Relaxed structures: K2NaInI4

In K2NaInI4, every K atom was replaced by Li, Rb, Ag or Cs. Each began in the structure of K2NaInI4, and the atoms and the lattice relaxed within its symmetry.

Li2NaInI4 (P2/m), relaxed in PBEsol:
{"group": "P2/m", "cell": {"a": 7.605, "b": 4.372, "c": 7.892, "beta": 108.63}, "sites": [["I", "2m", 0.2502, 0, 0.7783], ["I", "2n", 0.2296, 0.5, 0.2135], ["In", "1g", 0.5, 0, 0.5], ["Li", "1a", 0, 0, 0], ["Li", "1e", 0.5, 0.5, 0], ["Na", "1f", 0, 0.5, 0.5]]}

Ag2NaInI4 (P2/m), unstable to distortion according to a learned potential, relaxed in PBEsol:
{"group": "P2/m", "cell": {"a": 7.648, "b": 4.421, "c": 7.803, "beta": 108.96}, "sites": [["Ag", "1a", 0, 0, 0], ["Ag", "1e", 0.5, 0.5, 0], ["I", "2m", 0.2529, 0, 0.779], ["I", "2n", 0.2335, 0.5, 0.2154], ["In", "1g", 0.5, 0, 0.5], ["Na", "1f", 0, 0.5, 0.5]]}

Ag2NaInI4 (P2/m), held on the lattice of K2NaInI4, relaxed in r2SCAN:
{"group": "P2/m", "cell": {"a": 8.461, "b": 4.888, "c": 8.547, "beta": 109.28}, "sites": [["Ag", "1a", 0, 0, 0], ["Ag", "1f", 0, 0.5, 0.5], ["I", "2m", 0.191, 0, 0.7252], ["I", "2n", 0.2357, 0.5, 0.2047], ["In", "1g", 0.5, 0, 0.5], ["Na", "1e", 0.5, 0.5, 0]]}

Ag2NaInI4 (P2/m), held on the lattice of K2NaInI4, relaxed in PBEsol:
{"group": "P2/m", "cell": {"a": 8.345, "b": 4.82, "c": 8.415, "beta": 109.31}, "sites": [["Ag", "1a", 0, 0, 0], ["Ag", "1f", 0, 0.5, 0.5], ["I", "2m", 0.1803, 0, 0.7242], ["I", "2n", 0.2312, 0.5, 0.2055], ["In", "1g", 0.5, 0, 0.5], ["Na", "1e", 0.5, 0.5, 0]]}
